Relaxed structures: WS2

A uniaxial stress strained WS2 along [11-20]. Positive strain is tensile. The atoms and the rest of the lattice relaxed, so that the only stress is the imposed one.

WS2 (P63/mmc), +1% uniaxial strain along [11-20], relaxed in r2SCAN+D3(BJ) (VASP):
{"group": "Cmcm", "cell": {"a": 3.201, "b": 5.476, "c": 12.378}, "sites": [["S", "8f", 0, 0.3321, 0.1242], ["W", "4c", 0, 0.3339, 0.75]]}

WS2 (P63/mmc), +1% uniaxial strain along [11-20], relaxed in rev-vdW-DF2 (Quantum ESPRESSO):
{"group": "Cmcm", "cell": {"a": 3.203, "b": 5.481, "c": 12.389}, "sites": [["S", "8f", 0, 0.3324, 0.123], ["W", "4c", 0, 0.3335, 0.75]]}

WS2 (P63/mmc), +1% uniaxial strain along [11-20], relaxed in optB88-vdW (SIESTA):
{"group": "Cmcm", "cell": {"a": 3.235, "b": 5.534, "c": 12.433}, "sites": [["S", "8f", 0, 0.3327, 0.1229], ["W", "4c", 0, 0.3332, 0.75]]}

WS2 (P63/mmc), +2% uniaxial strain along [11-20], relaxed in r2SCAN+D3(BJ) (VASP):
{"group": "Cmcm", "cell": {"a": 3.232, "b": 5.463, "c": 12.36}, "sites": [["S", "8f", 0, 0.3309, 0.1244], ["W", "4c", 0, 0.3344, 0.75]]}

WS2 (P63/mmc), +2% uniaxial strain along [11-20], relaxed in rev-vdW-DF2 (Quantum ESPRESSO):
{"group": "Cmcm", "cell": {"a": 3.235, "b": 5.469, "c": 12.364}, "sites": [["S", "8f", 0, 0.3307, 0.1231], ["W", "4c", 0, 0.3345, 0.75]]}

WS2 (P63/mmc), +2% uniaxial strain along [11-20], relaxed in optB88-vdW (SIESTA):
{"group": "Cmcm", "cell": {"a": 3.267, "b": 5.519, "c": 12.407}, "sites": [["S", "8f", 0, 0.3309, 0.1229], ["W", "4c", 0, 0.3343, 0.75]]}

WS2 (P63/mmc), +3% uniaxial strain along [11-20], relaxed in r2SCAN+D3(BJ) (VASP):
{"group": "Cmcm", "cell": {"a": 3.264, "b": 5.45, "c": 12.342}, "sites": [["S", "8f", 0, 0.3296, 0.1245], ["W", "4c", 0, 0.335, 0.75]]}

WS2 (P63/mmc), +3% uniaxial strain along [11-20], relaxed in rev-vdW-DF2 (Quantum ESPRESSO):
{"group": "Cmcm", "cell": {"a": 3.267, "b": 5.456, "c": 12.343}, "sites": [["S", "8f", 0, 0.3292, 0.1232], ["W", "4c", 0, 0.3352, 0.75]]}

WS2 (P63/mmc), +3% uniaxial strain along [11-20], relaxed in optB88-vdW (SIESTA):
{"group": "Cmcm", "cell": {"a": 3.299, "b": 5.505, "c": 12.384}, "sites": [["S", "8f", 0, 0.3293, 0.123], ["W", "4c", 0, 0.3351, 0.75]]}

WS2 (P63/mmc), +3% uniaxial strain along [11-20], other dimensions held, relaxed in r2SCAN+D3(BJ) (VASP):
{"group": "Cmcm", "cell": {"a": 3.264, "b": 5.489, "c": 12.395}, "sites": [["S", "8f", 0, 0.3304, 0.1253], ["W", "4c", 0, 0.3346, 0.75]]}

WS2 (P63/mmc), +3% uniaxial strain along [11-20], other dimensions held, relaxed in rev-vdW-DF2 (Quantum ESPRESSO):
{"group": "Cmcm", "cell": {"a": 3.267, "b": 5.493, "c": 12.403}, "sites": [["S", "8f", 0, 0.3303, 0.1241], ["W", "4c", 0, 0.3346, 0.75]]}

WS2 (P63/mmc), +3% uniaxial strain along [11-20], other dimensions held, relaxed in optB88-vdW (SIESTA):
{"group": "Cmcm", "cell": {"a": 3.299, "b": 5.547, "c": 12.459}, "sites": [["S", "8f", 0, 0.3302, 0.124], ["W", "4c", 0, 0.3347, 0.75]]}
